Monoclinic IrSiSe from first principles

IrSiSe was modelled from IrSiTe (P21/c) by replacing Te by Se.

We optimised the atoms and lattice with plane-wave r2SCAN in our DFT code, keeping the symmetry. We then ran the hybrid HSE06 (VASP) on the result.

Computing times, on virtual CPUs of a shared AMD EPYC server
Method | k-points | One run
r2SCAN (our DFT code) | 4×4×4 | 68 s on 1 CPU
r2SCAN+rVV10 (our DFT code) | 4×4×4 | 46 s on 1 CPU
B1WC (VASP) | 2×2×2 | not given
HSE06 (VASP) | 2×2×2 | not given
One run is the wall time to compute the 12-atom cell from scratch, at fixed geometry with those k-points, plus any analysis of its bands, orbitals and charges, which differs between methods.

Spin-orbit coupling is left out of the properties listed below, though the crystal holds Ir. For the thermal conductivity, force constants were fitted to randomly displaced supercells, with k-meshes of their own, for the phonons' Boltzmann equation with three-phonon, four-phonon and isotope scattering. The crystal is perfect, ordered and at its 0 K volume, and conduction and scattering by electrons are left out. With r2SCAN or PBEsol, half of about 90 measured crystals came within a fifth and nine in ten within a factor of 2, not counting the softest and most anharmonic, for which no value is given. A learned potential lacks long-range dipole forces, and is typically 10 to 25% from DFT.

The crystal is monoclinic (P21/c). Its primitive cell in POSCAR format:
IrSiSe
1.0
6.0725 0 0.0659
0 6.0579 0
-2.375 0 5.6344
Si Se Ir
4 4 4
Direct
0.1518 0.6384 0.3237
0.8482 0.3616 0.6763
0.8482 0.1384 0.1763
0.1518 0.8616 0.8237
0.3402 0.1157 0.6388
0.6598 0.8843 0.3612
0.6598 0.6157 0.8612
0.3402 0.3843 0.1388
0.2195 0.5107 0.7064
0.7805 0.4893 0.2936
0.7805 0.0107 0.7936
0.2195 0.9893 0.2064

Band gap (eV): r2SCAN gives 1.18, HSE06 gives 1.65
Formation energy (eV/atom): r2SCAN gives −0.645
Volume per atom (Å³): r2SCAN gives 17.35
Mean lattice thermal conductivity at 300 K (W/(m K)): r2SCAN gives 24.6

In r2SCAN the gap is indirect. GAM in the program VASP disagrees on the formation energy, giving −0.272 eV/atom.

At 0 K, r2SCAN finds no imaginary vibration at the zone centre.